Relaxed structures: MgZn3O4

In MgZn3O4 at 10 GPa, every Zn atom was replaced by Co, Cd or Sn. Each began in the structure of MgZn3O4, and the atoms and the lattice relaxed at 10 GPa within its symmetry.

MgZn3O4 (Pmm2), at 10 GPa, relaxed in PBE (SIESTA):
{"group": "Pmm2", "cell": {"a": 3.22, "b": 6.408, "c": 4.476}, "sites": [["Mg", "1c", 0.5, 0, 0.5045], ["O", "1a", 0, 0, 0.7469], ["O", "1b", 0, 0.5, 0.7484], ["O", "2h", 0.5, 0.2474, 0.2512], ["Zn", "1d", 0.5, 0.5, 0.4967], ["Zn", "2g", 0, 0.2499, 0.0006]]}

MgCo3O4 (Pmm2), at 10 GPa, spin-polarized, relaxed in PBEsol (VASP):
{"group": "Pmm2", "cell": {"a": 3.047, "b": 6.441, "c": 4.007}, "sites": [["Co", "1d", 0.5, 0.5, 0.4109], ["Co", "2g", 0, 0.2865, 0.9935], ["Mg", "1c", 0.5, 0, 0.5523], ["O", "1a", 0, 0, 0.8303], ["O", "1b", 0, 0.5, 0.6859], ["O", "2h", 0.5, 0.2343, 0.2668]]}

MgCo3O4 (Pmm2), at 10 GPa, spin-polarized, relaxed in PBE (SIESTA) (doubtful):
{"group": "Pmm2", "cell": {"a": 3.171, "b": 6.603, "c": 3.979}, "sites": [["Co", "1d", 0.5, 0.5, 0.4033], ["Co", "2g", 0, 0.2858, 0.9975], ["Mg", "1c", 0.5, 0, 0.5556], ["O", "1a", 0, 0, 0.8279], ["O", "1b", 0, 0.5, 0.6808], ["O", "2h", 0.5, 0.2351, 0.2687]]}

MgCd3O4 (Pmm2), at 10 GPa, relaxed in PBEsol (VASP):
{"group": "Pmm2", "cell": {"a": 3.209, "b": 9.023, "c": 3.207}, "sites": [["Cd", "1d", 0.5, 0.5, 0.3766], ["Cd", "2g", 0, 0.2452, 0.8761], ["Mg", "1c", 0.5, 0, 0.3676], ["O", "1a", 0, 0, 0.8737], ["O", "1b", 0, 0.5, 0.8779], ["O", "2h", 0.5, 0.2334, 0.376]]}

MgCd3O4 (Pmm2), at 10 GPa, relaxed in PBE (SIESTA):
{"group": "Pmm2", "cell": {"a": 3.248, "b": 9.15, "c": 3.246}, "sites": [["Cd", "1d", 0.5, 0.5, 0.3749], ["Cd", "2g", 0, 0.245, 0.8742], ["Mg", "1c", 0.5, 0, 0.3764], ["O", "1a", 0, 0, 0.8778], ["O", "1b", 0, 0.5, 0.8752], ["O", "2h", 0.5, 0.2343, 0.3737]]}
